Computed properties of Mg4RhAu (Cmmm)

Mg4RhAu was modelled from Mg2Rh (I4/mmm) by replacing 50% of the Rh by Au in an ordered pattern.

The geometry is from r2SCAN (VASP, 450 eV cutoff) under symmetry constraints. Single-point runs followed with RPA@r2SCAN (VASP). Values from PBEsol (VASP) and the machine-learned potential PET-OMat-S follow a separate relaxation.

Computing times, on virtual CPUs of a shared Intel Xeon server
Method | k-points | One run
r2SCAN (VASP) | 10×10×9 | not given
r2SCAN (GPAW) | 10×10×9 | 3.7 min on 8 CPUs
PBEsol (VASP) | 10×10×9 | not given
SCAN (VASP) | 10×10×9 | not given
HSE06 (VASP) | 8×8×8 | not given
HSE12s (VASP) | 8×8×8 | not given
RPA@r2SCAN (VASP) | n/a | not given
PET-OMat-S | n/a | under 1 s on 1 CPU
PBEsol+DMFT (w2dynamics) | 8×8×8 | not given
One run is the wall time to compute the 6-atom cell from scratch, at fixed geometry with those k-points, plus any analysis of its bands, orbitals and charges, which differs between methods. HSE06 (VASP) takes its exact exchange from every second k-point along each axis. The RPA's time for a cell covers about twenty starts of its program, on the primitive cell and several k-meshes, which count as one run. DMFT's k-points and times are for primitive cells, which can have fewer atoms, and one run covers its bands and all the iterations of its loop.

The RPA's numerical error is about 5 meV per atom in a crystal with a clear gap and 15 in one without, or at times three times that, so it doesn't resolve smaller differences. The density of states is a broadened average over interpolated bands, and can be 20% or more from the value at the Fermi level itself.

Property | Method and value
Formation energy (eV/atom) | r2SCAN gives −0.423, PBEsol gives −0.380, RPA@r2SCAN gives −0.370, PET-OMat-S gives −0.407
Volume per atom (Å³) | r2SCAN gives 17.69, PBEsol gives 17.61, PET-OMat-S gives 18.14
Bulk modulus (GPa) | PET-OMat-S gives 61
Density of states at E_F (states/eV per atom) | r2SCAN gives 0.38, PBEsol gives 0.40

It has no band gap in r2SCAN. It has none in HSE06 or HSE12s either. Dynamical mean-field theory (PBEsol+DMFT in w2dynamics; U = 4.5 eV and J = 0.67 eV on Rh d) describes the paramagnet at 600 K. Such results depend on U and J. The paramagnet is a Fermi liquid. It has a mass enhancement of 1.0 and no large unscreened d moment.

At 0 K, PET-OMat-S finds no imaginary vibration in a supercell of 48 atoms.

The crystal is orthorhombic (Cmmm). Its primitive cell in fractional coordinates:
a, b, c = 5.525, 5.525, 4.591 Å; α, β, γ = 90°, 90°, 130.77°
Mg 0.6455 0.3545 0
Mg 0.1492 0.8508 0.5
Mg 0.3545 0.6455 0
Mg 0.8508 0.1492 0.5
Au 0 0 0
Rh 0.5 0.5 0.5